Computed properties of V2Pt3S3Se7 (P3m1)

The starting structure is that of PtSe2 (P-3m1), with 2/5 of the Pt replaced by V and 3/10 of the Se replaced by S in one ordered arrangement.

How was it computed?
Structure relaxed by rev-vdW-DF2 in the program VASP. Relaxed separately: r2SCAN+D3(BJ) (VASP).

Computing times, on virtual CPUs of a shared Intel Xeon server
Method | k-points | One run
rev-vdW-DF2 (VASP) | 10×10×1 | not given
v2-sregTM (VASP) | 10×10×1 | not given
r2SCAN+D3(BJ) (VASP) | 10×10×1 | not given
PBEsol+DMFT (w2dynamics) | 10×10×2 | 23 min on 8 CPUs
One run is the wall time to compute the 15-atom cell from scratch, at fixed geometry with those k-points, plus any analysis of its bands, orbitals and charges, which differs between methods. DMFT's k-points and times are for primitive cells, which can have fewer atoms, and one run covers its bands and all the iterations of its loop.

A machine-learned potential finds that this structure, once disturbed, distorts and gains at least 6 meV per atom. The formation energy's elemental references include the S8 molecule. The density of states is a broadened average over interpolated bands, and can be 20% or more from the value at the Fermi level itself. Bulk V2Pt3S3Se7 was computed with parallel spins. At its relaxed geometry under rev-vdW-DF2, one antiparallel start ends within 15 meV per magnetic atom, so the true order is left open.

What does the calculation predict?
Method | Formation energy (eV/atom) | Spin moment per atom (μB) | Volume per atom (Å³) | Density of states within 0.4 eV of E_F (states/eV per atom)
rev-vdW-DF2 | −0.520 | 0.17 | 19.92 | 0.48
r2SCAN+D3(BJ) | −0.613 | 0.17 | 19.94 | 0.43

It has no band gap in rev-vdW-DF2, and the states at the Fermi level are mainly V d. Dynamical mean-field theory (PBEsol+DMFT in w2dynamics; U = 4.9 eV and J = 0.64 eV on V d; a static U of 3 eV on S p and 3 eV on Se p) describes the paramagnet at 600 K. Such results depend on U and J, and some true Mott insulators stay metals. The paramagnet is a metal whose quasiparticles are damped, so its mass enhancement is rough. It has a mass enhancement of 2.5 and unscreened d moments of up to 1.7 μB.

Where are the atoms?
The crystal is trigonal (P3m1). Its primitive cell in extended XYZ format, in Å:
15
Lattice="3.6212 0 0 -1.8106 3.136 0 0 0 26.314" pbc="T T T"
S 0 2.091 1.184
S 0 2.091 17.254
S 1.811 1.045 24.961
V 0 0 26.23
V 0 0 10.576
Se 1.811 1.045 3.719
Se 1.811 1.045 9.137
Se 0 2.091 6.482
Se 1.811 1.045 14.663
Se 0 2.091 12.017
Se 1.811 1.045 19.673
Se 0 2.091 22.434
Pt 0 0 5.101
Pt 0 0 16.033
Pt 0 0 21.047